Crystal record: Pd2PtCu5 (Cmmm)

This crystal was derived from Pt3Ni5 (Cmmm) by replacing 66.7% of the Pt by Pd in an ordered pattern, then replacing Ni by Cu.

VASP relaxed the cell in r2SCAN, with PBE PAW potentials (Cu, Pd, Pt), a 500 eV cutoff, Gaussian smearing of 0.1 eV. A copy was also relaxed with the machine-learned potential PET-OMat-S.

Computing times, on virtual CPUs of a shared Intel Xeon server
Method | k-points | One run
r2SCAN (VASP) | 7×7×10 | 2.6 min on 16 CPUs
PET-OMat-S | n/a | under 1 s on 1 CPU
One run is the wall time to compute the 8-atom cell from scratch, at fixed geometry with those k-points, plus any analysis of its bands, orbitals and charges, which differs between methods.

The density of states is a broadened average over interpolated bands, and can be 20% or more from the value at the Fermi level itself.

The crystal is orthorhombic (Cmmm). Its primitive cell in extended XYZ format, in Å:
8
Lattice="3.5026 -3.8356 0 3.5026 3.8356 0 0 0 3.8593" pbc="T T T"
Cu 0 0 0
Cu 1.751 1.918 0
Cu 1.751 -1.918 0
Cu 1.766 0 1.93
Cu 5.24 0 1.93
Pt 3.503 0 0
Pd 3.503 -1.997 1.93
Pd 3.503 1.997 1.93

Property | Method and value
Formation energy (eV/atom) | r2SCAN gives −0.123, PET-OMat-S gives −0.119
Volume per atom (Å³) | r2SCAN gives 12.96, PET-OMat-S gives 13.28
Bulk modulus (GPa) | PET-OMat-S gives 159
Density of states at E_F (states/eV per atom) | r2SCAN gives 0.46

It has no band gap in r2SCAN, and the states at the Fermi level are mainly Cu d and Pd d.

At 0 K, PET-OMat-S finds no imaginary vibration in a supercell of 64 atoms.